Relaxed structures: VTe

Biaxial strain was applied to VTe in the (001) plane. Positive strain is tensile. The atoms and the rest of the lattice relaxed, so that the only stress is the imposed one.

VTe (Cmcm), -2% biaxial strain in the (001) plane, spin-polarized, relaxed in PBEsol (GPAW) (doubtful):
{"group": "Cmcm", "cell": {"a": 4.107, "b": 7.044, "c": 5.693}, "sites": [["Te", "4c", 0, 0.3354, 0.75], ["V", "4a", 0, 0, 0]]}

VTe (Cmcm), -1% biaxial strain in the (001) plane, spin-polarized, relaxed in PBEsol (GPAW) (doubtful):
{"group": "Cmcm", "cell": {"a": 4.149, "b": 7.116, "c": 5.585}, "sites": [["Te", "4c", 0, 0.3351, 0.75], ["V", "4a", 0, 0, 0]]}

VTe (Cmcm), +1% biaxial strain in the (001) plane, spin-polarized, relaxed in PBEsol (GPAW):
{"group": "Cmcm", "cell": {"a": 4.233, "b": 7.259, "c": 5.392}, "sites": [["Te", "4c", 0, 0.3346, 0.75], ["V", "4a", 0, 0, 0]]}

VTe (Cmcm), +2% biaxial strain in the (001) plane, spin-polarized, relaxed in PBEsol (GPAW):
{"group": "Cmcm", "cell": {"a": 4.274, "b": 7.331, "c": 5.309}, "sites": [["Te", "4c", 0, 0.3344, 0.75], ["V", "4a", 0, 0, 0]]}

VTe (Cmcm), +2% biaxial strain in the (001) plane, other dimensions held, spin-polarized, relaxed in PBEsol (GPAW):
{"group": "Cmcm", "cell": {"a": 4.274, "b": 7.331, "c": 5.484}, "sites": [["Te", "4c", 0, 0.3346, 0.75], ["V", "4a", 0, 0, 0]]}
